Relaxed structures: SiO2

A uniaxial stress strained SiO2 along [001]. Positive strain is tensile. The atoms and the rest of the lattice relaxed, so that the only stress is the imposed one.

SiO2 (P41212), -0.5% uniaxial strain along [001], relaxed in PBE (VASP):
{"group": "P4_12_12", "cell": {"a": 5.09, "c": 7.075}, "sites": [["O", "8b", 0.0938, 0.241, 0.8254], ["Si", "4a", 0.2056, 0.7944, 0.25]]}

SiO2 (P41212), -1% uniaxial strain along [001], relaxed in PBE (VASP):
{"group": "P4_12_12", "cell": {"a": 5.088, "c": 7.039}, "sites": [["O", "8b", 0.0956, 0.2407, 0.8242], ["Si", "4a", 0.2046, 0.7954, 0.25]]}

SiO2 (P41212), -1.5% uniaxial strain along [001], relaxed in PBE (VASP):
{"group": "P4_12_12", "cell": {"a": 5.085, "c": 7.004}, "sites": [["O", "8b", 0.0975, 0.2402, 0.823], ["Si", "4a", 0.2036, 0.7964, 0.25]]}

SiO2 (P41212), -1.5% uniaxial strain along [001], other dimensions held, relaxed in PBE (VASP):
{"group": "P4_12_12", "cell": {"a": 5.092, "c": 7.004}, "sites": [["O", "8b", 0.0966, 0.2404, 0.8233], ["Si", "4a", 0.2041, 0.7959, 0.25]]}
